Relaxed structures: Fe2CoPd

Biaxial strain was applied to Fe2CoPd in the (010) plane. Positive strain is tensile. Indices refer to the conventional cell of the ordered crystal (Cmmm). The atoms and the rest of the lattice relaxed, so that the only stress is the imposed one.

Fe2CoPd (Cmmm), -1% biaxial strain in the (010) plane, spin-polarized, relaxed in PBEsol (VASP):
{"group": "Cmmm", "cell": {"a": 5.472, "b": 13.172, "c": 2.674}, "sites": [["Co", "4j", 0, 0.1349, 0.5], ["Fe", "4e", 0.25, 0.25, 0], ["Fe", "4g", 0.2059, 0, 0], ["Pd", "4j", 0, 0.3835, 0.5]]}

Fe2CoPd (Cmmm), +1% biaxial strain in the (010) plane, spin-polarized, relaxed in PBEsol (VASP):
{"group": "Cmmm", "cell": {"a": 5.583, "b": 12.738, "c": 2.728}, "sites": [["Co", "4j", 0, 0.1368, 0.5], ["Fe", "4e", 0.25, 0.25, 0], ["Fe", "4g", 0.2024, 0, 0], ["Pd", "4j", 0, 0.3845, 0.5]]}

Fe2CoPd (Cmmm), +2% biaxial strain in the (010) plane, spin-polarized, relaxed in PBEsol (VASP):
{"group": "Cmmm", "cell": {"a": 5.638, "b": 12.516, "c": 2.755}, "sites": [["Co", "4j", 0, 0.138, 0.5], ["Fe", "4e", 0.25, 0.25, 0], ["Fe", "4g", 0.2009, 0, 0], ["Pd", "4j", 0, 0.3849, 0.5]]}

Fe2CoPd (Cmmm), +2% biaxial strain in the (010) plane, other dimensions held, spin-polarized, relaxed in PBEsol (VASP):
{"group": "Cmmm", "cell": {"a": 5.638, "b": 12.953, "c": 2.755}, "sites": [["Co", "4j", 0, 0.1367, 0.5], ["Fe", "4e", 0.25, 0.25, 0], ["Fe", "4g", 0.2024, 0, 0], ["Pd", "4j", 0, 0.3841, 0.5]]}
